Relaxed structures: Au2Pb

Biaxial strain was applied to Au2Pb in the (001) plane. Positive strain is tensile. The atoms and the rest of the lattice relaxed, so that the only stress is the imposed one.

Au2Pb (Fd-3m), relaxed in AM05 (Quantum ESPRESSO):
{"group": "Fd-3m", "origin": 2, "cell": {"a": 7.949}, "sites": [["Au", "16d", 0, 0, 0.5], ["Pb", "8a", 0.125, 0.125, 0.125]]}

Au2Pb (Fd-3m), -0.5% biaxial strain in the (001) plane, relaxed in r2SCAN (VASP):
{"group": "I4_1/amd", "origin": 2, "cell": {"a": 5.66, "c": 8.094}, "sites": [["Au", "8c", 0, 0, 0], ["Pb", "4b", 0, 0.25, 0.375]]}

Au2Pb (Fd-3m), -0.5% biaxial strain in the (001) plane, relaxed in PBEsol (VASP):
{"group": "I4_1/amd", "origin": 2, "cell": {"a": 5.594, "c": 7.999}, "sites": [["Au", "8c", 0, 0, 0], ["Pb", "4b", 0, 0.25, 0.375]]}

Au2Pb (Fd-3m), -0.5% biaxial strain in the (001) plane, relaxed in LDA (SIESTA):
{"group": "I4_1/amd", "origin": 2, "cell": {"a": 5.56, "c": 7.949}, "sites": [["Au", "8c", 0, 0, 0], ["Pb", "4b", 0, 0.25, 0.375]]}

Au2Pb (Fd-3m), -1% biaxial strain in the (001) plane, relaxed in r2SCAN (VASP):
{"group": "I4_1/amd", "origin": 2, "cell": {"a": 5.632, "c": 8.146}, "sites": [["Au", "8c", 0, 0, 0], ["Pb", "4b", 0, 0.25, 0.375]]}

Au2Pb (Fd-3m), -1% biaxial strain in the (001) plane, relaxed in LDA (SIESTA):
{"group": "I4_1/amd", "origin": 2, "cell": {"a": 5.532, "c": 7.997}, "sites": [["Au", "8c", 0, 0, 0], ["Pb", "4b", 0, 0.25, 0.375]]}

Au2Pb (Fd-3m), -1.5% biaxial strain in the (001) plane, relaxed in r2SCAN (VASP):
{"group": "I4_1/amd", "origin": 2, "cell": {"a": 5.603, "c": 8.219}, "sites": [["Au", "8c", 0, 0, 0], ["Pb", "4b", 0, 0.25, 0.375]]}

Au2Pb (Fd-3m), -1.5% biaxial strain in the (001) plane, relaxed in PBEsol (VASP):
{"group": "I4_1/amd", "origin": 2, "cell": {"a": 5.538, "c": 8.124}, "sites": [["Au", "8c", 0, 0, 0], ["Pb", "4b", 0, 0.25, 0.375]]}

Au2Pb (Fd-3m), -1.5% biaxial strain in the (001) plane, relaxed in AM05 (Quantum ESPRESSO):
{"group": "I4_1/amd", "origin": 2, "cell": {"a": 5.537, "c": 8.12}, "sites": [["Au", "8c", 0, 0, 0], ["Pb", "4b", 0, 0.25, 0.375]]}

Au2Pb (Fd-3m), -1.5% biaxial strain in the (001) plane, relaxed in LDA (SIESTA):
{"group": "I4_1/amd", "origin": 2, "cell": {"a": 5.504, "c": 8.065}, "sites": [["Au", "8c", 0, 0, 0], ["Pb", "4b", 0, 0.25, 0.375]]}

Au2Pb (Fd-3m), -1.5% biaxial strain in the (001) plane, other dimensions held, relaxed in r2SCAN (VASP):
{"group": "I4_1/amd", "origin": 2, "cell": {"a": 5.603, "c": 8.045}, "sites": [["Au", "8c", 0, 0, 0], ["Pb", "4b", 0, 0.25, 0.375]]}

Au2Pb (Fd-3m), -1.5% biaxial strain in the (001) plane, other dimensions held, relaxed in PBEsol (VASP):
{"group": "I4_1/amd", "origin": 2, "cell": {"a": 5.538, "c": 7.951}, "sites": [["Au", "8c", 0, 0, 0], ["Pb", "4b", 0, 0.25, 0.375]]}

Au2Pb (Fd-3m), -1.5% biaxial strain in the (001) plane, other dimensions held, relaxed in LDA (SIESTA):
{"group": "I4_1/amd", "origin": 2, "cell": {"a": 5.504, "c": 7.902}, "sites": [["Au", "8c", 0, 0, 0], ["Pb", "4b", 0, 0.25, 0.375]]}
